Relaxed structures: Pb6CdTe7

In Pb6CdTe7, one Pb atom in 12 (site 2 of 3) was replaced by Ga, Ag or In. All runs used one cell of 28 atoms, in which the atoms and the lattice relaxed.

Pb6CdTe7 (I4/mmm), relaxed in r2SCAN+rVV10:
{"group": "I4/mmm", "cell": {"a": 4.541, "c": 45.094}, "sites": [["Cd", "2b", 0, 0, 0.5], ["Pb", "4e", 0, 0, 0.0688], ["Pb", "4e", 0, 0, 0.2135], ["Pb", "4e", 0, 0, 0.3585], ["Te", "2a", 0, 0, 0], ["Te", "4e", 0, 0, 0.1416], ["Te", "4e", 0, 0, 0.2864], ["Te", "4e", 0, 0, 0.433]]}

Ga substituting for Pb (site 2 of 3) in Pb6CdTe7 (I4/mmm), 1 in 12, relaxed in r2SCAN:
28
Lattice="4.5465 4.5465 0 -4.5448 4.5448 0 2.2724 -2.2724 22.581" pbc="T T T"
Cd 2.273 2.273 0.007
Te -2.272 2.272 2.996
Te 2.273 2.273 3.028
Pb 0 0 3.086
Pb 0.001 4.546 3.083
Te 0 0 6.438
Pb -2.272 2.272 6.385
Pb 2.273 2.273 6.423
Te 0.001 4.546 6.389
Pb 0.001 4.546 9.642
Pb 0 0 9.679
Te -2.272 2.272 9.669
Te 2.273 2.273 9.677
Te 0.001 4.546 12.946
Pb -2.272 2.272 13.001
Pb 2.273 2.273 13.012
Te 0 0 13.116
Ga 0 0 16.126
Te -2.272 2.272 16.193
Te 2.273 2.273 16.191
Pb 0.001 4.546 16.203
Te 0 0 19.432
Pb -2.272 2.272 19.422
Pb 2.273 2.273 19.423
Te 0.001 4.546 19.553
Cd 0 0 22.485
Te -2.272 2.272 22.559
Te 2.273 2.273 22.551

Ga substituting for Pb (site 2 of 3) in Pb6CdTe7 (I4/mmm), 1 in 12, relaxed in PBEsol:
28
Lattice="4.4826 4.4826 0 -4.4807 4.4807 0 2.2403 -2.2403 22.2662" pbc="T T T"
Cd 2.241 2.241 0.01
Te -2.24 2.24 2.955
Te 2.241 2.241 2.997
Pb 0 0 3.072
Pb 0.001 4.482 3.051
Te 0 0 6.343
Pb -2.24 2.24 6.291
Pb 2.241 2.241 6.325
Te 0.001 4.482 6.289
Te -2.24 2.24 9.534
Te 2.241 2.241 9.545
Pb 0.001 4.482 9.508
Pb 0 0 9.594
Pb -2.24 2.24 12.805
Pb 2.241 2.241 12.81
Te 0.001 4.482 12.757
Te 0 0 12.931
Ga 0 0 15.978
Te -2.24 2.24 15.961
Te 2.241 2.241 15.958
Pb 0.001 4.482 15.976
Te 0 0 19.121
Pb -2.24 2.24 19.138
Pb 2.241 2.241 19.131
Te 0.001 4.482 19.271
Cd 0 0 22.172
Te -2.24 2.24 22.241
Te 2.241 2.241 22.228

Ga substituting for Pb (site 2 of 3) in Pb6CdTe7 (I4/mmm), 1 in 12, relaxed in r2SCAN+rVV10:
28
Lattice="4.5146 4.5146 0 -4.5144 4.5144 0 2.2572 -2.2572 22.4165" pbc="T T T"
Cd 2.257 2.257 0.008
Te -2.257 2.257 2.977
Te 2.257 2.257 3.013
Pb 0 0 3.082
Pb 0 4.515 3.069
Pb -2.257 2.257 6.336
Te 0 4.515 6.338
Te 0 0 6.389
Pb 2.257 2.257 6.37
Pb 0 0 9.64
Te -2.257 2.257 9.598
Te 2.257 2.257 9.607
Pb 0 4.515 9.573
Te 0 4.515 12.846
Pb -2.257 2.257 12.895
Pb 2.257 2.257 12.903
Te 0 0 13.019
Ga 0 0 16.054
Te -2.257 2.257 16.071
Te 2.257 2.257 16.069
Pb 0 4.515 16.084
Te 0 0 19.265
Pb -2.257 2.257 19.272
Pb 2.257 2.257 19.269
Te 0 4.515 19.405
Cd 0 0 22.323
Te -2.257 2.257 22.393
Te 2.257 2.257 22.382

Ag substituting for Pb (site 2 of 3) in Pb6CdTe7 (I4/mmm), 1 in 12, spin-polarized, relaxed in r2SCAN:
28
Lattice="4.5415 4.5415 0 -4.5429 4.5429 0 2.2715 -2.2715 22.5076" pbc="T T T"
Cd 2.271 2.271 -0.001
Te -2.271 2.271 2.958
Te 2.271 2.271 3.009
Pb 0 0 3.108
Pb -0.001 4.542 3.072
Te 0 0 6.417
Pb -2.271 2.271 6.351
Pb 2.271 2.271 6.394
Te -0.001 4.542 6.364
Te -2.271 2.271 9.612
Te 2.271 2.271 9.626
Pb -0.001 4.542 9.626
Pb 0 0 9.772
Te -0.001 4.542 12.882
Pb -2.271 2.271 12.96
Pb 2.271 2.271 12.963
Te 0 0 13.07
Te -2.271 2.271 16.126
Te 2.271 2.271 16.122
Ag 0 0 16.157
Pb -0.001 4.542 16.15
Te 0 0 19.348
Pb -2.271 2.271 19.362
Pb 2.271 2.271 19.351
Te -0.001 4.542 19.498
Cd 0 0 22.354
Te -2.271 2.271 22.491
Te 2.271 2.271 22.474

Ag substituting for Pb (site 2 of 3) in Pb6CdTe7 (I4/mmm), 1 in 12, spin-polarized, relaxed in PBEsol:
28
Lattice="4.4749 4.4749 0 -4.4769 4.4769 0 2.2384 -2.2384 22.1862" pbc="T T T"
Cd 2.237 2.237 0.009
Te -2.238 2.238 2.91
Te 2.237 2.237 2.992
Pb -0.001 4.476 3.035
Pb 0 0 3.084
Pb -2.238 2.238 6.237
Pb 2.237 2.237 6.297
Te -0.001 4.476 6.267
Te 0 0 6.357
Te -2.238 2.238 9.479
Te 2.237 2.237 9.506
Pb -0.001 4.476 9.483
Pb 0 0 9.663
Te -0.001 4.476 12.693
Pb -2.238 2.238 12.756
Pb 2.237 2.237 12.761
Te 0 0 12.972
Te -2.238 2.238 15.893
Te 2.237 2.237 15.888
Pb -0.001 4.476 15.922
Ag 0 0 15.952
Te 0 0 18.988
Pb -2.238 2.238 19.07
Pb 2.237 2.237 19.053
Te -0.001 4.476 19.221
Cd 0 0 21.987
Te 2.237 2.237 22.145
Te -2.238 2.238 22.172

Ag substituting for Pb (site 2 of 3) in Pb6CdTe7 (I4/mmm), 1 in 12, spin-polarized, relaxed in r2SCAN+rVV10:
28
Lattice="4.5096 4.5096 0 -4.5101 4.5101 0 2.2551 -2.2551 22.3505" pbc="T T T"
Cd 2.255 2.255 -0.001
Te -2.255 2.255 2.939
Te 2.255 2.255 3
Pb 0 0 3.095
Pb 0 4.51 3.056
Pb -2.255 2.255 6.296
Pb 2.255 2.255 6.345
Te 0 4.51 6.318
Te 0 0 6.381
Te -2.255 2.255 9.544
Te 2.255 2.255 9.565
Pb 0 4.51 9.56
Pb 0 0 9.719
Te 0 4.51 12.788
Pb -2.255 2.255 12.862
Pb 2.255 2.255 12.868
Te 0 0 12.993
Te -2.255 2.255 16.012
Te 2.255 2.255 16.01
Pb 0 4.51 16.041
Ag 0 0 16.064
Te 0 0 19.187
Pb -2.255 2.255 19.217
Pb 2.255 2.255 19.203
Te 0 4.51 19.358
Cd 0 0 22.185
Te -2.255 2.255 22.335
Te 2.255 2.255 22.317

In substituting for Pb (site 2 of 3) in Pb6CdTe7 (I4/mmm), 1 in 12, relaxed in r2SCAN:
28
Lattice="4.5583 4.5583 0 -4.5571 4.5571 0 2.2786 -2.2786 22.639" pbc="T T T"
Cd 2.279 2.279 0.001
Te -2.279 2.279 3.018
Te 2.279 2.279 3.022
Pb 0 0 3.104
Pb 0.001 4.558 3.093
Te 0 0 6.429
Pb -2.279 2.279 6.415
Pb 2.279 2.279 6.429
Te 0.001 4.558 6.398
Pb 0 0 9.703
Te -2.279 2.279 9.681
Te 2.279 2.279 9.68
Pb 0.001 4.558 9.655
Pb -2.279 2.279 13.005
Pb 2.279 2.279 13.011
Te 0.001 4.558 12.965
Te 0 0 13.061
Te -2.279 2.279 16.229
Te 2.279 2.279 16.225
Pb 0.001 4.558 16.224
In 0 0 16.266
Te 0 0 19.529
Pb -2.279 2.279 19.502
Pb 2.279 2.279 19.498
Te 0.001 4.558 19.601
Cd 0 0 22.61
Te -2.279 2.279 22.62
Te 2.279 2.279 22.611

In substituting for Pb (site 2 of 3) in Pb6CdTe7 (I4/mmm), 1 in 12, relaxed in PBEsol:
28
Lattice="4.4942 4.4942 0 -4.493 4.493 0 2.2465 -2.2465 22.3334" pbc="T T T"
Cd 2.247 2.247 0
Te -2.246 2.246 2.987
Te 2.247 2.247 2.995
Pb 0 0 3.081
Pb 0.001 4.494 3.066
Te 0 0 6.341
Pb -2.246 2.246 6.323
Pb 2.247 2.247 6.33
Te 0.001 4.494 6.309
Pb 0.001 4.494 9.532
Pb 0 0 9.587
Te -2.246 2.246 9.552
Te 2.247 2.247 9.553
Pb -2.246 2.246 12.823
Pb 2.247 2.247 12.821
Te 0.001 4.494 12.786
Te 0 0 12.888
Te -2.246 2.246 16.007
Te 2.247 2.247 16.003
Pb 0.001 4.494 16.011
In 0 0 16.058
Pb -2.246 2.246 19.225
Pb 2.247 2.247 19.218
Te 0 0 19.257
Te 0.001 4.494 19.324
Cd 0 0 22.305
Te -2.246 2.246 22.315
Te 2.247 2.247 22.306

In substituting for Pb (site 2 of 3) in Pb6CdTe7 (I4/mmm), 1 in 12, relaxed in r2SCAN+rVV10:
28
Lattice="4.527 4.527 0 -4.5268 4.5268 0 2.2634 -2.2634 22.4809" pbc="T T T"
Cd 2.264 2.264 0
Te -2.263 2.263 3.005
Te 2.263 2.264 3.01
Pb 0 0 3.096
Pb 0 4.527 3.082
Te 0 0 6.387
Pb -2.263 2.263 6.362
Pb 2.264 2.264 6.374
Te 0 4.527 6.354
Pb 0 0 9.646
Te -2.263 2.263 9.615
Te 2.264 2.264 9.614
Pb 0 4.527 9.593
Pb -2.263 2.263 12.906
Pb 2.264 2.263 12.908
Te 0 4.527 12.872
Te 0 0 12.973
Te -2.263 2.263 16.115
Te 2.264 2.263 16.111
Pb 0 4.527 16.115
In 0 0 16.156
Te 0 0 19.385
Pb -2.263 2.263 19.357
Pb 2.264 2.264 19.352
Te 0 4.527 19.458
Cd 0 0 22.45
Te -2.263 2.263 22.464
Te 2.264 2.264 22.454
